Relaxed structures: La2CdSi

Films of La2CdSi with (010) faces were cut to different thicknesses. Each has the bulk's composition, and bare surfaces. Indices refer to the conventional cell of the ordered crystal (Amm2). The in-plane lattice was held at the bulk's, and all atoms relaxed.

The (010) surface of La2CdSi (Amm2), 4.5 Å film, relaxed in PBE (VASP):
8
Lattice="11.688 0 0 0 4.3689 0 0 0 15.2632" pbc="T T F"
La 1.71 2.184 6.247
Cd 5.196 2.184 6.531
La 9.765 0 6.666
Si 6.705 0 7.306
Si 0.861 0 7.957
La 3.921 0 8.597
Cd 11.04 2.184 8.733
La 7.554 2.184 9.016

The (010) surface of La2CdSi (Amm2), 6.8 Å film, relaxed in PBE (VASP):
12
Lattice="11.688 0 0 0 4.3689 0 0 0 17.5264" pbc="T T F"
Cd 5.166 2.184 6.352
La 9.773 0 6.494
Si 6.746 0 6.823
La 1.655 2.184 6.789
Si 0.858 0 8.763
La 4.254 0 8.763
La 7.569 2.184 8.763
Cd 10.765 2.184 8.763
Si 6.746 0 10.703
La 1.655 2.184 10.738
La 9.773 0 11.032
Cd 5.166 2.184 11.175

The (010) surface of La2CdSi (Amm2), 9.1 Å film, relaxed in PBE (VASP):
16
Lattice="11.688 0 0 0 4.3689 0 0 0 19.7896" pbc="T T F"
La 9.771 0 6.499
La 1.659 2.184 6.51
Cd 5.26 2.184 6.474
Si 6.784 0 7.13
Si 0.858 0 8.382
Cd 10.794 2.184 8.595
La 4.125 0 8.733
La 7.501 2.184 9.079
La 1.657 2.184 10.711
La 9.969 0 11.057
Cd 4.95 2.184 11.195
Si 6.702 0 11.408
Si 0.94 0 12.66
La 3.927 0 13.291
La 7.503 2.184 13.279
Cd 11.104 2.184 13.316
